Relaxed structures: Ir2PdNiSi4

In Ir2PdNiSi4, a fraction x of the Si atoms was replaced by Ge. Every composition used one cell of 8 atoms with 4 of these sites, and the atoms and the lattice relaxed.

Ir2PdNiSi4 (Pm), relaxed in LDA (SIESTA):
{"group": "Pm", "cell": {"a": 5.394, "b": 3.354, "c": 5.966, "beta": 90.41}, "sites": [["Ir", "1a", 0.006, 0, 0.8118], ["Ir", "1a", 0.5037, 0, 0.694], ["Ni", "1b", 0.9971, 0.5, 0.1984], ["Pd", "1b", 0.4964, 0.5, 0.3019], ["Si", "1a", 0.1668, 0, 0.4215], ["Si", "1a", 0.6883, 0, 0.0747], ["Si", "1b", 0.3156, 0.5, 0.9258], ["Si", "1b", 0.8261, 0.5, 0.572]]}

Ir2PdNiSi3Ge (Pm), relaxed in LDA (SIESTA):
{"group": "Pm", "cell": {"a": 5.421, "b": 3.419, "c": 5.968, "beta": 90.46}, "sites": [["Ge", "1b", 0.8269, 0.5, 0.5711], ["Ir", "1a", 0.0091, 0, 0.8207], ["Ir", "1a", 0.4988, 0, 0.6993], ["Ni", "1b", 0.0001, 0.5, 0.1937], ["Pd", "1b", 0.491, 0.5, 0.298], ["Si", "1a", 0.172, 0, 0.4188], ["Si", "1a", 0.6883, 0, 0.0768], ["Si", "1b", 0.3138, 0.5, 0.9216]]}

Ir2PdNiSi2Ge2 (Pm), relaxed in PBEsol (VASP):
{"group": "Pm", "cell": {"a": 5.443, "b": 3.517, "c": 6.019, "beta": 90.08}, "sites": [["Ge", "1b", 0.3122, 0.5, 0.9218], ["Ge", "1b", 0.8234, 0.5, 0.5765], ["Ir", "1a", 0.0037, 0, 0.8106], ["Ir", "1a", 0.5021, 0, 0.6937], ["Ni", "1b", 0.9961, 0.5, 0.1993], ["Pd", "1b", 0.4952, 0.5, 0.301], ["Si", "1a", 0.1752, 0, 0.4186], ["Si", "1a", 0.6921, 0, 0.0786]]}

Ir2PdNiSi2Ge2 (Pm), relaxed in LDA (SIESTA):
{"group": "Pm", "cell": {"a": 5.436, "b": 3.485, "c": 5.99, "beta": 90.13}, "sites": [["Ge", "1b", 0.3134, 0.5, 0.923], ["Ge", "1b", 0.8253, 0.5, 0.5749], ["Ir", "1a", 0.0028, 0, 0.8137], ["Ir", "1a", 0.5012, 0, 0.6912], ["Ni", "1b", 0.996, 0.5, 0.1985], ["Pd", "1b", 0.495, 0.5, 0.3018], ["Si", "1a", 0.1741, 0, 0.4175], ["Si", "1a", 0.6922, 0, 0.0794]]}

Ir2PdNiSiGe3 (Pm), relaxed in LDA (SIESTA):
{"group": "Pm", "cell": {"a": 5.444, "b": 3.512, "c": 6.058, "beta": 90.34}, "sites": [["Ge", "1a", 0.1713, 0, 0.4098], ["Ge", "1a", 0.6982, 0, 0.0855], ["Ge", "1b", 0.3107, 0.5, 0.9225], ["Ir", "1a", 0.0019, 0, 0.7964], ["Ir", "1a", 0.5073, 0, 0.6923], ["Ni", "1b", 0.9946, 0.5, 0.1945], ["Pd", "1b", 0.5016, 0.5, 0.3122], ["Si", "1b", 0.8144, 0.5, 0.5868]]}

Ir2PdNiGe4 (Pm), relaxed in LDA (SIESTA):
{"group": "Pm", "cell": {"a": 5.48, "b": 3.571, "c": 6.05, "beta": 90.28}, "sites": [["Ge", "1a", 0.1751, 0, 0.409], ["Ge", "1a", 0.6976, 0, 0.0877], ["Ge", "1b", 0.3097, 0.5, 0.9187], ["Ge", "1b", 0.8176, 0.5, 0.5828], ["Ir", "1a", 0.0061, 0, 0.8065], ["Ir", "1a", 0.5032, 0, 0.6973], ["Ni", "1b", 0.9964, 0.5, 0.1911], ["Pd", "1b", 0.4943, 0.5, 0.3069]]}
